Bi2CrInO6 (R3)

Bi2CrInO6 was built from Bi2CrGaO6 (R3) by replacing Ga by In.

HSE06: hybrid DFT (our DFT code), gave the structure
r2SCAN: meta-GGA DFT (our DFT code), relaxed for itself
SevenNet-l3i5: machine-learned potential, relaxed for itself

Computing times, on virtual CPUs of a shared Intel Xeon server
Method | k-points | One run
HSE06 (our DFT code) | 3×3×3 | 4.2 min on 1 CPU
r2SCAN (our DFT code) | 5×5×5 | 1.9 min on 2 CPUs
r2SCAN+rVV10 (our DFT code) | 5×5×5 | 1.8 min on 2 CPUs
B3PW91 (VASP) | 3×3×3 | not given
SevenNet-l3i5 | n/a | 1.6 s on 1 CPU
PBEsol+DMFT (w2dynamics) | 8×8×8 | not given
One run is the wall time to compute the 10-atom cell from scratch, at fixed geometry with those k-points, plus any analysis of its bands, orbitals and charges, which differs between methods. Semilocal runs correct the energies, forces and stresses of HSE06 (our DFT code) for a coarse k-mesh, and a single run's time leaves them out. DMFT's k-points and times are for primitive cells, which can have fewer atoms, and one run covers its bands and all the iterations of its loop.

Spin-orbit coupling is left out of the properties listed below, though the crystal holds Bi. The HSE06 k-mesh is coarse, which can put its gap about 0.05 eV off. Bulk Bi2CrInO6 was computed with parallel spins. At its relaxed geometry under PBEsol, the lower of two antiparallel starts ends within 15 meV per magnetic atom, so the true order is left open.

The crystal is trigonal (R3). Its primitive cell in extended XYZ format, in Å:
10
Lattice="2.8446 1.6423 4.7217 -2.8446 1.6423 4.7217 0 -3.2847 4.7217" pbc="T T T"
O -1.032 -1.111 5.327
O -0.446 1.45 5.327
O 1.479 -0.339 5.327
O 1.153 2.127 7.767
O 1.265 -2.061 7.767
O -2.418 -0.065 7.767
Cr 0 0 4.003
In 0 0 10.958
Bi 0 0 14.047
Bi 0 0 7.008

Cr has 6 O at 2.00 to 2.01 Å; In has 6 O at 2.10 to 2.24 Å; Bi has 6 O at 2.26 to 2.54 Å.

Property | Method and value
Band gap (eV) | HSE06 gives 3.11, r2SCAN gives 1.74
Formation energy (eV/atom) | HSE06 gives −1.494, r2SCAN gives −1.667
Spin moment per atom (μB) | HSE06 gives 0.30, r2SCAN gives 0.30
Volume per atom (Å³) | HSE06 gives 13.24, r2SCAN gives 13.19, SevenNet-l3i5 gives 13.68
Bulk modulus (GPa) | SevenNet-l3i5 gives 107
Harmonic-mean electron mass (m_e) | r2SCAN gives 0.611

Local-orbital AM05 in the program SIESTA disagrees on the band gap, giving 0.73 eV. PBEsol in our DFT code disagrees on the band gap, giving 0.75 eV. Dynamical mean-field theory (PBEsol+DMFT in w2dynamics; U = 5.7 eV and J = 0.7 eV on Cr d; a static U of 8 eV on O p) describes the paramagnet at 600 K. Such results depend on U and J, and a gap is typically 0.6 eV off. The paramagnet is an insulator, whose states are 75% Cr d just below the gap and 53% just above. It has a gap of about 2.3 eV and unscreened d moments of up to 2.9 μB.

At 0 K, HSE06 finds no imaginary vibration at the zone centre.